Relaxed structures: TiN

Biaxial strain was applied to TiN in the (110) plane. Positive strain is tensile. The atoms and the rest of the lattice relaxed, so that the only stress is the imposed one.

TiN (Fm-3m), -2% biaxial strain in the (110) plane, relaxed in PBEsol (Quantum ESPRESSO):
{"group": "Immm", "cell": {"a": 2.913, "b": 3.012, "c": 4.12}, "sites": [["N", "2c", 0, 0, 0.5], ["Ti", "2a", 0, 0, 0]]}
